Computed properties of Y4Hf3TiO14 (R-3m)

This crystal was derived from Y2Ti2O7 (Fd-3m) by replacing 75% of the Ti by Hf in an ordered pattern.

Method
We optimised the atoms and lattice with plane-wave PBEsol in VASP, keeping the symmetry. We then ran mBJ (VASP) on the result. For comparison we relaxed it with the machine-learned potential SevenNet-l3i5+D3(BJ).

Computing times, on virtual CPUs of a shared Intel Xeon server
Method | k-points | One run
PBEsol (VASP) | 3×3×3 | 4 min on 1 CPU
mBJ (VASP) | 3×3×3 | 40 min on 1 CPU
SevenNet-l3i5+D3(BJ) | n/a | 2.2 s on 1 CPU
One run is the wall time to compute the 22-atom cell from scratch, at fixed geometry with those k-points, plus any analysis of its bands, orbitals and charges, which differs between methods.

Properties
Band gap (eV): PBEsol gives 2.93, mBJ gives 4.19
Formation energy (eV/atom): PBEsol gives −3.627, SevenNet-l3i5+D3(BJ) gives −3.570
Volume per atom (Å³): PBEsol gives 12.44, SevenNet-l3i5+D3(BJ) gives 12.72
Bulk modulus (GPa): PBEsol gives 186, SevenNet-l3i5+D3(BJ) gives 182
Harmonic-mean electron mass (m_e): PBEsol gives 1.073, mBJ gives 2.215
Harmonic-mean hole mass (m_e): PBEsol gives 0.67
Mean electronic permittivity: PBEsol gives 4.88

In PBEsol the gap is direct; the valence edge is mainly O p; the conduction edge is mainly Ti d.

Stability
At 0 K, PBEsol finds it unstable, with imaginary vibration at the zone centre (down to 61i cm⁻¹).

Structure
data_Y4Hf3TiO14
_symmetry_space_group_name_H-M 'R-3m'
_symmetry_Int_Tables_number 166
_cell_length_a 7.283
_cell_length_b 7.283
_cell_length_c 17.865
_cell_angle_alpha 90
_cell_angle_beta 90
_cell_angle_gamma 120
loop_
_atom_site_label
_atom_site_fract_x
_atom_site_fract_y
_atom_site_fract_z
O1 0 0 0.374
O2 0.27 0.135 0.0541
O3 0.1433 0.2865 0.1991
Hf1 0 0.5 0.5
Ti1 0 0 0
Y1 0 0.5 0
Y2 0 0 0.5

Y has 8 O at 2.22 to 2.52 Å; Hf has 6 O at 2.05 Å; Ti has 6 O at 1.96 Å.